Crystal record: TaMoRe2Se2S6 (Pm)

TaMoRe2Se2S6 was modelled from TaMoRe2S8 (Pmm2; itself made from MoS2 by substitution) by replacing 25% of the S by Se in an ordered pattern.

PBE+D3(BJ): plane-wave DFT, gave the structure

Computing times, on virtual CPUs of a shared Intel Xeon (Granite Rapids) server
Method | k-points | One run
PBE+D3(BJ) | 10×3×6 | 3.7 min on 1 CPU
r2SCAN | 10×3×6 | 4 min on 1 CPU
One run is the wall time to compute the 12-atom cell from scratch, at fixed geometry with those k-points, plus any analysis of its bands, orbitals and charges, which differs between methods.

The density of states is a broadened average over interpolated bands, and can be 20% or more from the value at the Fermi level itself. The formation energy's elemental references include the S8 molecule. The k-mesh alone can make changes of about 3% in the density of states, so its trend here is hardly resolved.

Property | PBE+D3(BJ)
Formation energy (eV/atom) | −0.701
Volume per atom (Å³) | 17.88
Density of states within 0.4 eV of E_F (states/eV per atom) | 0.41

It has no band gap in PBE+D3(BJ).

The crystal is monoclinic, Pm (No. 6), with a = 5.632 Å, b = 3.166 Å, c = 12.036 Å, β = 90.4°. Its sites are S 1a (0.340, 0, 0.8802), 1a (0.344, 0, 0.1161), 1b (0.160, 1/2, 0.3669), 1b (0.824, 1/2, 0.8632), 1a (0.672, 0, 0.6258), 1a (0.669, 0, 0.3671); Se 1b (0.164, 1/2, 0.6414), 1b (0.831, 1/2, 0.1504); Mo 1b (0.833, 1/2, 0.4966); Ta 1a (0.337, 0, 0.4960); Re 1b (0.132, 1/2, 0.9981), 1a (0.696, 0, 0.9982).